Relaxed structures: Ta6NbC7

Hydrostatic pressure was applied to Ta6NbC7. The atoms and the lattice relaxed at each pressure.

Ta6NbC7 (R-3m), relaxed in LAK (VASP):
{"group": "R-3m", "cell": {"a": 3.179, "c": 54.509}, "sites": [["C", "3b", 0, 0, 0.5], ["C", "6c", 0, 0, 0.0715], ["C", "6c", 0, 0, 0.2142], ["C", "6c", 0, 0, 0.3577], ["Nb", "3a", 0, 0, 0], ["Ta", "6c", 0, 0, 0.1428], ["Ta", "6c", 0, 0, 0.2858], ["Ta", "6c", 0, 0, 0.4287]]}

Ta6NbC7 (R-3m), at 3 GPa, relaxed in PBEsol (VASP):
{"group": "R-3m", "cell": {"a": 3.134, "c": 53.72}, "sites": [["C", "3b", 0, 0, 0.5], ["C", "6c", 0, 0, 0.0714], ["C", "6c", 0, 0, 0.2143], ["C", "6c", 0, 0, 0.3574], ["Nb", "3a", 0, 0, 0], ["Ta", "6c", 0, 0, 0.1429], ["Ta", "6c", 0, 0, 0.2858], ["Ta", "6c", 0, 0, 0.4286]]}

Ta6NbC7 (R-3m), at 6 GPa, relaxed in PBEsol (VASP):
{"group": "R-3m", "cell": {"a": 3.125, "c": 53.571}, "sites": [["C", "3b", 0, 0, 0.5], ["C", "6c", 0, 0, 0.0714], ["C", "6c", 0, 0, 0.2143], ["C", "6c", 0, 0, 0.3574], ["Nb", "3a", 0, 0, 0], ["Ta", "6c", 0, 0, 0.1429], ["Ta", "6c", 0, 0, 0.2858], ["Ta", "6c", 0, 0, 0.4286]]}

Ta6NbC7 (R-3m), at 9 GPa, relaxed in PBEsol (VASP):
{"group": "R-3m", "cell": {"a": 3.117, "c": 53.427}, "sites": [["C", "3b", 0, 0, 0.5], ["C", "6c", 0, 0, 0.0714], ["C", "6c", 0, 0, 0.2143], ["C", "6c", 0, 0, 0.3574], ["Nb", "3a", 0, 0, 0], ["Ta", "6c", 0, 0, 0.1429], ["Ta", "6c", 0, 0, 0.2858], ["Ta", "6c", 0, 0, 0.4286]]}

Ta6NbC7 (R-3m), at 9 GPa, relaxed in LAK (VASP):
{"group": "R-3m", "cell": {"a": 3.152, "c": 54.025}, "sites": [["C", "3b", 0, 0, 0.5], ["C", "6c", 0, 0, 0.0715], ["C", "6c", 0, 0, 0.2142], ["C", "6c", 0, 0, 0.3576], ["Nb", "3a", 0, 0, 0], ["Ta", "6c", 0, 0, 0.1428], ["Ta", "6c", 0, 0, 0.2858], ["Ta", "6c", 0, 0, 0.4287]]}
